Crystal record: Mg6Co2Ag (P-3m1)

Mg6Co2Ag was built from Mg6Ir2Ag (P-3m1) by replacing Ir by Co.

r2SCAN: meta-GGA DFT (our DFT code), gave the structure
HSE12s: hybrid DFT (our DFT code), relaxed for itself
PBEsol: plane-wave DFT (our DFT code), relaxed for itself
MACE-MPA-0: machine-learned potential, relaxed for itself

Computing times, on virtual CPUs of a shared AMD EPYC server
Method | k-points | One run
r2SCAN (our DFT code) | 8×8×4 | 91 s on 1 CPU
PBEsol (our DFT code) | 8×8×4 | 53 s on 1 CPU
r2SCAN+SOC (VASP) | 8×8×4 | not given
MS2 (VASP) | 8×8×4 | not given
SCAN+rVV10 (VASP) | 8×8×4 | not given
HSE12s (our DFT code) | 8×8×4 | 68 s on 12 CPUs
MACE-MPA-0 | n/a | under 1 s on 1 CPU
PBEsol+DMFT (w2dynamics) | 10×10×4 | not given
One run is the wall time to compute the 9-atom cell from scratch, at fixed geometry with those k-points, plus any analysis of its bands, orbitals and charges, which differs between methods. DMFT's k-points and times are for primitive cells, which can have fewer atoms, and one run covers its bands and all the iterations of its loop.

r2SCAN tends to overstate a metal's moments. HSE12s tends to make a metal's bands too wide and its moments too large, so a GGA is often nearer to measurement. HSE12s is a refit of the screened hybrid HSE06, with more exact exchange of half the range. The density of states is a broadened average over interpolated bands, and can be 20% or more from the value at the Fermi level itself. Bulk Mg6Co2Ag was computed with parallel spins. At its relaxed geometry under PBEsol, one antiparallel start ends within 15 meV per magnetic atom, so the true order is left open. That test may not hold for r2SCAN, which finds much larger moments.

The crystal is trigonal (P-3m1). Its primitive cell in extended XYZ format, in Å:
9
Lattice="4.6511 0 0 -2.3256 4.028 0 0 0 8.6029" pbc="T T T"
Mg 0 0 2.671
Mg 0 0 5.932
Mg 0 2.685 0.858
Mg 2.326 1.343 7.744
Mg 0 2.685 3.85
Mg 2.326 1.343 4.753
Ag 0 0 0
Co 0 2.685 6.613
Co 2.326 1.343 1.99

Property | r2SCAN | HSE12s | PBEsol | MACE-MPA-0
Formation energy (eV/atom) | 0.091 | n/a | 0.115 | 0.087
Spin moment per atom (μB) | 0.35 | 0.41 | 0.09 | n/a
Volume per atom (Å³) | 17.91 | 18.91 | 16.69 | 17.36
Bulk modulus (GPa) | 55 | n/a | 65 | 59
Density of states at E_F (states/eV per atom) | 0.38 | 0.27 | 0.60 | n/a
Shear modulus (GPa) | 32 | n/a | 28 | 22

It has no band gap in r2SCAN, and the states at the Fermi level are mainly Mg p and Co d. It has none in HSE12s either. Dynamical mean-field theory (PBEsol+DMFT in w2dynamics; U = 7.3 eV and J = 0.88 eV on Co d) describes the paramagnet at 600 K. Such results depend on U and J. The paramagnet is a Fermi liquid. It has a mass enhancement of 1.9 and no large unscreened d moment.

At 0 K, PBEsol finds no imaginary vibration at the zone centre. In r2SCAN it is unstable against its elements.